Relaxed structures: SnO2

In SnO2, one O atom in 16 was replaced by Si or Br. All runs used one cell of 24 atoms, in which the atoms and the lattice relaxed.

Si substituting for O in SnO2 (P42/mnm), 1 in 16, relaxed in r2SCAN:
24
Lattice="-4.9598 4.6197 0 -5.0842 -4.735 0 5.022 0.0576 6.5641" pbc="T T T"
O -4.163 -1.078 1.575
O -5.66 0.999 1.63
Sn -2.513 -2.409 1.697
O -0.974 1.036 1.708
Sn -2.57 2.333 1.733
O -4.16 3.584 1.787
Sn -5.009 -0.056 3.241
O -3.388 1.265 3.234
O -3.45 -3.412 3.324
O -1.665 -1.351 3.278
Sn 0.013 0.001 3.317
O -1.603 3.327 3.28
Sn -2.632 -2.344 4.825
O -4.222 -1.094 4.771
O -1.036 -3.641 4.85
O -0.638 1.056 4.928
Sn -2.451 2.268 4.861
O 0.859 -1.02 4.983
O 3.273 -1.259 6.561
O -1.969 -0.892 6.561
Sn 0.228 0.119 6.561
Sn 4.696 0.075 6.561
Si -2.989 0.511 6.561
O 1.781 1.487 6.561

Si substituting for O in SnO2 (P42/mnm), 1 in 16, relaxed in PBEsol:
24
Lattice="-4.9731 4.6496 0 -5.0738 -4.7399 0 5.0235 0.0452 6.5907" pbc="T T T"
O -4.171 -1.08 1.582
O -5.668 1.013 1.63
Sn -2.522 -2.43 1.696
O -0.976 1.044 1.732
Sn -2.57 2.353 1.745
O -4.114 3.672 1.766
Sn -5.01 -0.054 3.249
O -3.408 1.294 3.243
O -3.459 -3.401 3.341
O -1.651 -1.361 3.273
Sn 0.013 -0.008 3.336
O -1.601 3.333 3.312
Sn -2.62 -2.342 4.839
O -4.164 -1.022 4.818
O -1.027 -3.65 4.853
Sn -2.471 2.264 4.888
O 0.853 -1.035 5.002
O -0.644 1.058 4.955
O 3.255 -1.288 6.588
O -1.957 -0.91 6.588
Sn 0.23 0.116 6.588
Sn 4.64 0.093 6.588
Si -3.013 0.468 6.588
O 1.801 1.478 6.588

Si substituting for O in SnO2 (P42/mnm), 1 in 16, relaxed in r2SCAN+D3(BJ)-ATM:
24
Lattice="-4.947 4.6067 0 -5.0707 -4.7212 0 5.0088 0.0573 6.5536" pbc="T T T"
O -4.157 -1.08 1.574
O -5.642 1.002 1.628
Sn -2.505 -2.401 1.695
O -0.966 1.038 1.705
Sn -2.563 2.326 1.728
O -4.156 3.567 1.782
Sn -4.997 -0.055 3.237
O -3.374 1.257 3.229
O -3.436 -3.407 3.319
O -1.664 -1.34 3.274
Sn 0.012 0.002 3.31
O -1.602 3.323 3.273
O -1.028 -3.626 4.843
Sn -2.625 -2.338 4.819
O -4.218 -1.097 4.766
O -0.634 1.06 4.92
Sn -2.444 2.262 4.853
O 0.852 -1.023 4.973
O 3.258 -1.25 6.551
O -1.959 -0.89 6.551
Sn 0.224 0.116 6.551
Sn 4.687 0.074 6.551
Si -2.979 0.512 6.551
O 1.778 1.478 6.551

Br substituting for O in SnO2 (P42/mnm), 1 in 16, relaxed in r2SCAN:
{"group": "Imm2", "cell": {"a": 6.737, "b": 13.096, "c": 7.111}, "sites": [["Br", "2a", 0, 0, 0.2849], ["O", "2a", 0, 0, 0.6645], ["O", "2b", 0, 0.5, 0.307], ["O", "2b", 0, 0.5, 0.6955], ["O", "4d", 0, 0.251, 0.3155], ["O", "4d", 0, 0.265, 0.7064], ["O", "8e", 0.1918, 0.1254, 0.9768], ["O", "8e", 0.1947, 0.3725, 0.0176], ["Sn", "2a", 0, 0, 0.9379], ["Sn", "2b", 0, 0.5, 0.0041], ["Sn", "4d", 0, 0.1446, 0.5318], ["Sn", "4d", 0, 0.2498, 0.0133], ["Sn", "4d", 0, 0.3797, 0.4973]]}

Br substituting for O in SnO2 (P42/mnm), 1 in 16, relaxed in PBEsol:
{"group": "Imm2", "cell": {"a": 6.747, "b": 13.136, "c": 7.117}, "sites": [["Br", "2a", 0, 0, 0.2851], ["O", "2a", 0, 0, 0.6633], ["O", "2b", 0, 0.5, 0.3073], ["O", "2b", 0, 0.5, 0.6956], ["O", "4d", 0, 0.2512, 0.3158], ["O", "4d", 0, 0.265, 0.7065], ["O", "8e", 0.1915, 0.1253, 0.977], ["O", "8e", 0.1944, 0.3726, 0.0173], ["Sn", "2a", 0, 0, 0.9375], ["Sn", "2b", 0, 0.5, 0.0039], ["Sn", "4d", 0, 0.1447, 0.5315], ["Sn", "4d", 0, 0.2497, 0.0136], ["Sn", "4d", 0, 0.3798, 0.4975]]}

Br substituting for O in SnO2 (P42/mnm), 1 in 16, relaxed in r2SCAN+D3(BJ)-ATM:
{"group": "Imm2", "cell": {"a": 6.722, "b": 13.084, "c": 7.093}, "sites": [["Br", "2a", 0, 0, 0.2849], ["O", "2a", 0, 0, 0.6642], ["O", "2b", 0, 0.5, 0.3067], ["O", "2b", 0, 0.5, 0.6957], ["O", "4d", 0, 0.2509, 0.3153], ["O", "4d", 0, 0.2652, 0.7068], ["O", "8e", 0.1919, 0.1254, 0.9765], ["O", "8e", 0.1948, 0.3725, 0.0177], ["Sn", "2a", 0, 0, 0.9379], ["Sn", "2b", 0, 0.5, 0.0039], ["Sn", "4d", 0, 0.1446, 0.5321], ["Sn", "4d", 0, 0.2499, 0.0133], ["Sn", "4d", 0, 0.3797, 0.4972]]}

Br substituting for O in SnO2 (P42/mnm), 1 in 16, relaxed in HSE06:
{"group": "Imm2", "cell": {"a": 6.733, "b": 13.045, "c": 7.104}, "sites": [["Br", "2a", 0, 0, 0.2846], ["O", "2a", 0, 0, 0.6647], ["O", "2b", 0, 0.5, 0.3077], ["O", "2b", 0, 0.5, 0.6947], ["O", "4d", 0, 0.2515, 0.3152], ["O", "4d", 0, 0.2651, 0.7059], ["O", "8e", 0.1917, 0.1258, 0.9783], ["O", "8e", 0.1945, 0.3726, 0.0168], ["Sn", "2a", 0, 0, 0.9377], ["Sn", "2b", 0, 0.5, 0.0042], ["Sn", "4d", 0, 0.1448, 0.5311], ["Sn", "4d", 0, 0.2501, 0.0132], ["Sn", "4d", 0, 0.3797, 0.4976]]}
